Relaxed structures: AgIn6Bi

In AgIn6Bi, every Bi atom was replaced by Sn or Sb. Each began in the structure of AgIn6Bi, and the atoms and the lattice relaxed within its symmetry.

AgIn6Bi (P4/mmm), unstable to distortion according to a learned potential, relaxed in PBEsol:
{"group": "P4/mmm", "cell": {"a": 4.782, "c": 8.735}, "sites": [["Ag", "1a", 0, 0, 0], ["Bi", "1b", 0, 0, 0.5], ["In", "1c", 0.5, 0.5, 0], ["In", "1d", 0.5, 0.5, 0.5], ["In", "4i", 0, 0.5, 0.2301]]}

AgIn6Bi (P4/mmm), unstable to distortion according to a learned potential, relaxed in r2SCAN+SOC:
{"group": "P4/mmm", "cell": {"a": 4.844, "c": 8.845}, "sites": [["Ag", "1a", 0, 0, 0], ["Bi", "1b", 0, 0, 0.5], ["In", "1c", 0.5, 0.5, 0], ["In", "1d", 0.5, 0.5, 0.5], ["In", "4i", 0, 0.5, 0.2281]]}

AgIn6Sn (P4/mmm), relaxed in r2SCAN:
{"group": "P4/mmm", "cell": {"a": 4.52, "c": 9.758}, "sites": [["Ag", "1a", 0, 0, 0], ["In", "1c", 0.5, 0.5, 0], ["In", "1d", 0.5, 0.5, 0.5], ["In", "4i", 0, 0.5, 0.2332], ["Sn", "1b", 0, 0, 0.5]]}

AgIn6Sn (P4/mmm), relaxed in PBEsol:
{"group": "P4/mmm", "cell": {"a": 4.485, "c": 9.623}, "sites": [["Ag", "1a", 0, 0, 0], ["In", "1c", 0.5, 0.5, 0], ["In", "1d", 0.5, 0.5, 0.5], ["In", "4i", 0, 0.5, 0.2335], ["Sn", "1b", 0, 0, 0.5]]}

AgIn6Sn (P4/mmm), relaxed in r2SCAN+SOC:
{"group": "P4/mmm", "cell": {"a": 4.522, "c": 9.739}, "sites": [["Ag", "1a", 0, 0, 0], ["In", "1c", 0.5, 0.5, 0], ["In", "1d", 0.5, 0.5, 0.5], ["In", "4i", 0, 0.5, 0.2333], ["Sn", "1b", 0, 0, 0.5]]}

AgIn6Sn (P4/mmm), relaxed in HSE06:
{"group": "P4/mmm", "cell": {"a": 4.496, "c": 9.994}, "sites": [["Ag", "1a", 0, 0, 0], ["In", "1c", 0.5, 0.5, 0], ["In", "1d", 0.5, 0.5, 0.5], ["In", "4i", 0, 0.5, 0.2367], ["Sn", "1b", 0, 0, 0.5]]}

AgIn6Sb (P4/mmm), unstable to distortion according to a learned potential, relaxed in PBEsol:
{"group": "P4/mmm", "cell": {"a": 4.739, "c": 8.711}, "sites": [["Ag", "1a", 0, 0, 0], ["In", "1c", 0.5, 0.5, 0], ["In", "1d", 0.5, 0.5, 0.5], ["In", "4i", 0, 0.5, 0.2353], ["Sb", "1b", 0, 0, 0.5]]}

AgIn6Sb (P4/mmm), unstable to distortion according to a learned potential, relaxed in r2SCAN+SOC:
{"group": "P4/mmm", "cell": {"a": 4.788, "c": 8.821}, "sites": [["Ag", "1a", 0, 0, 0], ["In", "1c", 0.5, 0.5, 0], ["In", "1d", 0.5, 0.5, 0.5], ["In", "4i", 0, 0.5, 0.2355], ["Sb", "1b", 0, 0, 0.5]]}
